ZrPt3S8 (P2/m)

ZrPt3S8 was modelled from ZrPt3Te8 (P2/m; itself made from PtTe2 by substitution) by replacing Te by S.

We optimised the atoms and lattice with plane-wave PBE+D3(BJ) in VASP, keeping the symmetry.

Computing times, on virtual CPUs of a shared server
Method | k-points | One run
PBE+D3(BJ) (VASP) | 5×9×4 | 2.8 min on 2 CPUs
One run is the wall time to compute the 12-atom cell from scratch, at fixed geometry with those k-points, plus any analysis of its bands, orbitals and charges, which differs between methods.

A machine-learned potential finds that this structure, once disturbed, distorts and gains at least 6 meV per atom. Spin-orbit coupling is left out of the properties listed below, though the crystal holds Pt. The formation energy's elemental references include the S8 molecule.

{"space_group": "P2/m (No. 10)", "abc_angstrom": [6.057, 3.58, 10.524], "angles": [90, 91.15, 90], "sites": [["Zr", "1h", 0.5, 0.5, 0.5], ["S", "2m", 0.3186, 0, 0.3603], ["S", "2n", 0.1678, 0.5, 0.1165], ["S", "2m", 0.6684, 0, 0.1175], ["S", "2n", 0.1468, 0.5, 0.6316], ["Pt", "1a", 0, 0, 0], ["Pt", "1c", 0, 0, 0.5], ["Pt", "1e", 0.5, 0.5, 0]]}

Zr has 6 S at 2.55 to 2.57 Å; Pt has 6 S at 2.38 to 2.45 Å.

Property | PBE+D3(BJ)
Band gap (eV) | 0.21
Formation energy (eV/atom) | −0.700
Volume per atom (Å³) | 19.01